Relaxed structures: TaCr2

In TaCr2, one Ta atom in 8 was replaced by Mg, Cu or Pt. All runs used one cell of 24 atoms, in which the atoms and the lattice relaxed.

Mg substituting for Ta in TaCr2 (Fd-3m), 1 in 8, relaxed in r2SCAN:
{"group": "P-43m", "cell": {"a": 6.887}, "sites": [["Cr", "4e", 0.1248, 0.1248, 0.8752], ["Cr", "12i", 0.1255, 0.3757, 0.6243], ["Mg", "1b", 0.5, 0.5, 0.5], ["Ta", "3d", 0, 0, 0.5], ["Ta", "4e", 0.2524, 0.2524, 0.2524]]}

Mg substituting for Ta in TaCr2 (Fd-3m), 1 in 8, relaxed in PBEsol:
{"group": "P-43m", "cell": {"a": 6.851}, "sites": [["Cr", "4e", 0.1247, 0.1247, 0.8753], ["Cr", "12i", 0.1255, 0.3756, 0.6244], ["Mg", "1b", 0.5, 0.5, 0.5], ["Ta", "3d", 0, 0, 0.5], ["Ta", "4e", 0.252, 0.252, 0.252]]}

Mg substituting for Ta in TaCr2 (Fd-3m), 1 in 8, relaxed in r2SCAN+SOC:
{"group": "P-43m", "cell": {"a": 6.885}, "sites": [["Cr", "4e", 0.1248, 0.1248, 0.8752], ["Cr", "12i", 0.1255, 0.3757, 0.6243], ["Mg", "1b", 0.5, 0.5, 0.5], ["Ta", "3d", 0, 0, 0.5], ["Ta", "4e", 0.2523, 0.2523, 0.2523]]}

Mg substituting for Ta in TaCr2 (Fd-3m), 1 in 8, relaxed in HSE06:
{"group": "P-43m", "cell": {"a": 6.855}, "sites": [["Cr", "4e", 0.1249, 0.1249, 0.8751], ["Cr", "12i", 0.1254, 0.3759, 0.6241], ["Mg", "1b", 0.5, 0.5, 0.5], ["Ta", "3d", 0, 0, 0.5], ["Ta", "4e", 0.2535, 0.2535, 0.2535]]}

Cu substituting for Ta in TaCr2 (Fd-3m), 1 in 8, relaxed in r2SCAN:
{"group": "P-43m", "cell": {"a": 6.856}, "sites": [["Cr", "4e", 0.1256, 0.1256, 0.8744], ["Cr", "12i", 0.1275, 0.3771, 0.6229], ["Cu", "1b", 0.5, 0.5, 0.5], ["Ta", "3d", 0, 0, 0.5], ["Ta", "4e", 0.255, 0.255, 0.255]]}

Cu substituting for Ta in TaCr2 (Fd-3m), 1 in 8, relaxed in PBEsol:
{"group": "P-43m", "cell": {"a": 6.819}, "sites": [["Cr", "4e", 0.1254, 0.1254, 0.8746], ["Cr", "12i", 0.1276, 0.3771, 0.6229], ["Cu", "1b", 0.5, 0.5, 0.5], ["Ta", "3d", 0, 0, 0.5], ["Ta", "4e", 0.2546, 0.2546, 0.2546]]}

Cu substituting for Ta in TaCr2 (Fd-3m), 1 in 8, relaxed in r2SCAN+SOC:
{"group": "P-43m", "cell": {"a": 6.854}, "sites": [["Cr", "4e", 0.1257, 0.1257, 0.8743], ["Cr", "12i", 0.1274, 0.3771, 0.6229], ["Cu", "1b", 0.5, 0.5, 0.5], ["Ta", "3d", 0, 0, 0.5], ["Ta", "4e", 0.2549, 0.2549, 0.2549]]}

Cu substituting for Ta in TaCr2 (Fd-3m), 1 in 8, relaxed in HSE06:
{"group": "P-43m", "cell": {"a": 6.828}, "sites": [["Cr", "4e", 0.1257, 0.1257, 0.8743], ["Cr", "12i", 0.1267, 0.377, 0.623], ["Cu", "1b", 0.5, 0.5, 0.5], ["Ta", "3d", 0, 0, 0.5], ["Ta", "4e", 0.2565, 0.2565, 0.2565]]}

Pt substituting for Ta in TaCr2 (Fd-3m), 1 in 8, relaxed in r2SCAN:
{"group": "P-43m", "cell": {"a": 6.866}, "sites": [["Cr", "4e", 0.1265, 0.1265, 0.8735], ["Cr", "12i", 0.1252, 0.3762, 0.6238], ["Pt", "1b", 0.5, 0.5, 0.5], ["Ta", "3d", 0, 0, 0.5], ["Ta", "4e", 0.2537, 0.2537, 0.2537]]}

Pt substituting for Ta in TaCr2 (Fd-3m), 1 in 8, relaxed in PBEsol:
{"group": "P-43m", "cell": {"a": 6.83}, "sites": [["Cr", "4e", 0.1261, 0.1261, 0.8739], ["Cr", "12i", 0.1255, 0.3764, 0.6236], ["Pt", "1b", 0.5, 0.5, 0.5], ["Ta", "3d", 0, 0, 0.5], ["Ta", "4e", 0.2533, 0.2533, 0.2533]]}

Pt substituting for Ta in TaCr2 (Fd-3m), 1 in 8, relaxed in r2SCAN+SOC:
{"group": "P-43m", "cell": {"a": 6.864}, "sites": [["Cr", "4e", 0.1264, 0.1264, 0.8736], ["Cr", "12i", 0.1252, 0.3762, 0.6238], ["Pt", "1b", 0.5, 0.5, 0.5], ["Ta", "3d", 0, 0, 0.5], ["Ta", "4e", 0.2539, 0.2539, 0.2539]]}

Pt substituting for Ta in TaCr2 (Fd-3m), 1 in 8, relaxed in HSE06:
{"group": "P-43m", "cell": {"a": 6.837}, "sites": [["Cr", "4e", 0.1272, 0.1272, 0.8728], ["Cr", "12i", 0.1243, 0.3761, 0.6239], ["Pt", "1b", 0.5, 0.5, 0.5], ["Ta", "3d", 0, 0, 0.5], ["Ta", "4e", 0.2561, 0.2561, 0.2561]]}
